Tetragonal ZrTi3Nb2Sb2 from first principles

ZrTi3Nb2Sb2 was modelled from Ti2NbSb (P4/mmm) by replacing 25% of the Ti by Zr in an ordered pattern.

Method
Our DFT code relaxed the cell in r2SCAN, with our DFT code's soft PAW datasets, plane waves to 500 eV, Gaussian smearing of 0.1 eV. That geometry also served for RPA@r2SCAN (VASP). A copy was also relaxed with PBEsol (our DFT code).

Computing times, on virtual CPUs of a shared AMD EPYC server
Method | k-points | One run
r2SCAN (our DFT code) | 8×8×8 | 87 s on 1 CPU
PBEsol (our DFT code) | 8×8×8 | 66 s on 1 CPU
r2SCAN+SOC (our DFT code) | 8×8×8 | 2.6 min on 2 CPUs
RPA@r2SCAN (VASP) | n/a | not given
One run is the wall time to compute the 8-atom cell from scratch, at fixed geometry with those k-points, plus any analysis of its bands, orbitals and charges, which differs between methods. The RPA's time for a cell covers about twenty starts of its program, on the primitive cell and several k-meshes, which count as one run.

The RPA's numerical error is about 5 meV per atom in a crystal with a clear gap and 15 in one without, or at times three times that, so it doesn't resolve smaller differences. The density of states is a broadened average over interpolated bands, and can be 20% or more from the value at the Fermi level itself.

Structure
The crystal is tetragonal (I4mm). Its primitive cell in extended XYZ format, in Å:
8
Lattice="-3.5324 3.5324 0 -3.5324 -3.5324 0 3.5324 0 6.0607" pbc="T T T"
Zr 0 0 1.493
Ti -3.532 0 1.459
Ti 0 0 4.591
Ti -3.532 0 4.558
Nb -1.766 1.766 6.034
Nb -1.766 -1.766 6.034
Sb -1.766 -1.766 3.067
Sb -1.766 1.766 3.067

Properties
Property | r2SCAN | PBEsol | RPA@r2SCAN
Formation energy (eV/atom) | −0.391 | −0.386 | −0.390
Volume per atom (Å³) | 18.91 | 18.33 | n/a
Bulk modulus (GPa) | 132 | 136 | n/a
Density of states within 0.4 eV of E_F (states/eV per atom) | 0.73 | 0.77 | n/a

It has no band gap in r2SCAN, and the states at the Fermi level are mainly Ti d and Nb d.

Stability
At 0 K, PBEsol finds no imaginary vibration at the zone centre. Its r2SCAN energy of mixing from Ti2NbSb and Zr2NbSb in the P4/mmm structure is +26 meV/atom. In RPA@r2SCAN (VASP), at the r2SCAN geometry, this crystal's energy of mixing from Ti2NbSb and Zr2NbSb in the P4/mmm structure is 29.1 meV/atom.